Computed properties of Ti2Ta2VN5 (I4mm)

This crystal was derived from Ti2Nb2VN5 (I4mm; itself made from TiN by substitution) by replacing Nb by Ta.

Method
PBEsol: plane-wave DFT (VASP), gave the structure
PET-OMat-S: machine-learned potential, relaxed for itself

Computing times, on virtual CPUs of a shared server
Method | k-points | One run
PBEsol (VASP) | 9×9×9 | 4.3 min on 2 CPUs
LAK (VASP) | 9×9×9 | 6.6 min on 4 CPUs
PET-OMat-S | n/a | under 1 s on 1 CPU
One run is the wall time to compute the 10-atom cell from scratch, at fixed geometry with those k-points, plus any analysis of its bands, orbitals and charges, which differs between methods.

A machine-learned potential finds that this structure, once disturbed, distorts and gains at least 8 meV per atom. The density of states is a broadened average over interpolated bands, and can be 20% or more from the value at the Fermi level itself. The k-mesh alone can make changes of about 3% in the density of states, so its trend here is hardly resolved.

Structure
data_Ti2Ta2VN5
_symmetry_space_group_name_H-M 'I4mm'
_symmetry_Int_Tables_number 107
_cell_length_a 3.016
_cell_length_b 3.016
_cell_length_c 21.37
_cell_angle_alpha 90
_cell_angle_beta 90
_cell_angle_gamma 90
loop_
_atom_site_label
_atom_site_fract_x
_atom_site_fract_y
_atom_site_fract_z
N1 0 0 0.1014
N2 0 0 0.6995
N3 0 0 0.2959
N4 0 0 0.9035
N5 0 0 0.5003
Ti1 0 0 0.1933
Ti2 0 0 0.3968
V1 0 0 0.6018
Ta1 0 0 0.005
Ta2 0 0 0.8025

Stability
At 0 K, PET-OMat-S finds it unstable, with imaginary vibration in a supercell of 40 atoms (down to 167i cm⁻¹).

Properties
Property | Method and value
Formation energy (eV/atom) | PBEsol gives −1.471, PET-OMat-S gives −1.318
Volume per atom (Å³) | PBEsol gives 9.72, PET-OMat-S gives 10.03
Bulk modulus (GPa) | PET-OMat-S gives 286
Density of states at E_F (states/eV per atom) | PBEsol gives 0.49

It has no band gap in PBEsol, and the states at the Fermi level are mainly V d and Ti d.